Relaxed structures: V

In pure V, a fraction x of the V atoms was replaced by W. Every composition used one cell of 4 atoms, and the atoms and the lattice relaxed.

V3W (Fm-3m), relaxed in PBEsol (VASP):
{"group": "Fm-3m", "cell": {"a": 6.018}, "sites": [["V", "4b", 0, 0, 0.5], ["V", "8c", 0.25, 0.25, 0.25], ["W", "4a", 0, 0, 0]]}

V3W (Fm-3m), relaxed in PBE (GPAW):
{"group": "Fm-3m", "cell": {"a": 6.095}, "sites": [["V", "4b", 0, 0, 0.5], ["V", "8c", 0.25, 0.25, 0.25], ["W", "4a", 0, 0, 0]]}

VW (Pm-3m), relaxed in PBEsol (VASP):
{"group": "Pm-3m", "cell": {"a": 3.049}, "sites": [["V", "1b", 0.5, 0.5, 0.5], ["W", "1a", 0, 0, 0]]}

VW3 (Fm-3m), relaxed in PBEsol (VASP):
{"group": "Fm-3m", "cell": {"a": 6.217}, "sites": [["V", "4b", 0, 0, 0.5], ["W", "4a", 0, 0, 0], ["W", "8c", 0.25, 0.25, 0.25]]}

VW3 (Fm-3m), relaxed in PBE (GPAW):
{"group": "Fm-3m", "cell": {"a": 6.276}, "sites": [["V", "4b", 0, 0, 0.5], ["W", "4a", 0, 0, 0], ["W", "8c", 0.25, 0.25, 0.25]]}
